Relaxed structures: HfPtSe4

Sheets with different numbers of (100) layers were taken from layered HfPtSe4, stacked as in the bulk. Indices refer to the conventional cell of the ordered crystal (C2/m). On the hexagonal axes of the simpler crystal in which Hf and Pt aren't told apart, (100) is of the type {0001}. Each sheet stands free in vacuum, and its atoms and in-plane lattice relaxed.

HfPtSe4 (C2/m), relaxed in PBE+D3(BJ) (VASP):
{"group": "C2/m", "cell": {"a": 13.665, "b": 3.717, "c": 12.382, "beta": 118.1}, "sites": [["Hf", "4i", 0.2392, 0, 0.6255], ["Pt", "4i", 0.2456, 0.5, 0.8699], ["Se", "4i", 0.1062, 0.5, 0.6377], ["Se", "4i", 0.1236, 0, 0.3819], ["Se", "4i", 0.1304, 0.5, 0.1355], ["Se", "4i", 0.1378, 0, 0.9019]]}

A sheet of HfPtSe4 (C2/m), 1 layer, relaxed in PBE+D3(BJ) (VASP):
12
Lattice="3.7246 0 0 0 12.3212 0 0 0 16.4669" pbc="T T F"
Se 1.862 7.193 6.532
Se 1.862 0.808 6.718
Se 0 3.948 6.694
Se 0 10.192 6.899
Hf 0 6.198 8.15
Pt 1.862 9.143 8.229
Pt 0 12.297 8.237
Hf 1.862 2.921 8.317
Se 1.862 11.249 9.567
Se 0 8.311 9.748
Se 1.862 5.172 9.773
Se 0 1.926 9.935

A sheet of HfPtSe4 (C2/m), 2 layers, relaxed in PBE+D3(BJ) (VASP):
24
Lattice="3.7255 0 0 0 12.3604 0 0 0 22.4935" pbc="T T F"
Se 1.863 7.138 6.512
Se 0 3.828 6.657
Se 1.863 0.634 6.827
Se 0 10.088 7.005
Hf 0 6.096 8.093
Hf 1.863 2.843 8.307
Pt 1.863 9.016 8.31
Pt 0 12.179 8.355
Se 1.863 5.086 9.726
Se 1.863 11.117 9.683
Se 0 8.115 9.782
Se 0 1.865 9.928
Se 0 4.071 12.565
Se 0 10.181 12.712
Se 1.863 0.85 12.767
Se 1.863 7.18 12.811
Pt 0 6.118 14.138
Hf 1.863 3.093 14.186
Pt 1.863 9.281 14.184
Hf 0 12.201 14.4
Se 0 8.209 15.488
Se 1.863 5.302 15.666
Se 0 2.108 15.837
Se 1.863 11.159 15.981
